Relaxed structures: PtAu

Films of PtAu with (10-10) faces were cut to different thicknesses. Each has the bulk's composition, and bare surfaces. Indices refer to the conventional cell of the ordered crystal (R-3m). On the cubic axes of the simpler crystal in which Pt and Au aren't told apart, (10-10) is of the type {211}. The in-plane lattice was held at the bulk's, and all atoms relaxed.

The (10-10) surface of PtAu (R-3m), 4.1 Å film, relaxed in PBEsol (VASP):
10
Lattice="2.8077 0 0 0 13.9923 0 0 0 16.2403" pbc="T T F"
Au 1.404 4.513 6.83
Pt 1.404 11.307 6.785
Au 0 8.974 6.922
Pt 0 2.191 7.285
Au 1.404 0 8.12
Pt 1.404 6.996 8.12
Pt 0 11.801 8.956
Au 0 5.018 9.319
Au 1.404 9.479 9.41
Pt 1.404 2.686 9.455

The (10-10) surface of PtAu (R-3m), 4.9 Å film, relaxed in PBEsol (VASP):
12
Lattice="2.8077 0 0 0 13.9923 0 0 0 17.0504" pbc="T T F"
Au 0 8.72 6.873
Au 1.404 4.191 6.983
Pt 1.404 10.942 7.205
Au 1.404 13.619 7.325
Pt 0 1.921 7.441
Pt 1.404 6.649 7.873
Pt 0 12.007 9.178
Pt 1.404 2.743 9.609
Au 0 5.037 9.725
Pt 0 7.715 9.845
Au 0 0.473 10.067
Au 1.404 9.937 10.178

The (10-10) surface of PtAu (R-3m), 5.7 Å film, relaxed in PBEsol (VASP):
14
Lattice="2.8077 0 0 0 13.9923 0 0 0 17.8605" pbc="T T F"
Au 1.404 3.803 6.631
Pt 1.404 11.051 6.804
Au 0 8.773 7.021
Pt 1.404 6.502 7.443
Au 1.404 13.693 7.646
Pt 0 1.939 8.233
Au 0 4.664 8.93
Pt 0 11.66 8.93
Pt 0 7.39 9.627
Au 1.404 9.627 10.215
Pt 1.404 2.826 10.418
Au 0 0.556 10.839
Pt 1.404 12.269 11.057
Au 1.404 5.525 11.23

The (10-10) surface of PtAu (R-3m), 6.5 Å film, relaxed in PBEsol (VASP):
16
Lattice="2.8077 0 0 0 13.9923 0 0 0 18.6706" pbc="T T F"
Au 1.404 4.385 6.82
Au 0 8.752 6.888
Pt 1.404 11.102 7.116
Pt 0 2.066 7.15
Au 1.404 13.788 7.734
Pt 1.404 6.767 8.147
Pt 0 11.886 9.241
Au 0 4.617 9.287
Pt 1.404 2.106 9.43
Au 1.404 9.376 9.383
Pt 0 7.225 10.524
Au 0 0.204 10.936
Pt 1.404 11.926 11.52
Pt 0 2.89 11.555
Au 1.404 5.24 11.782
Au 0 9.607 11.851
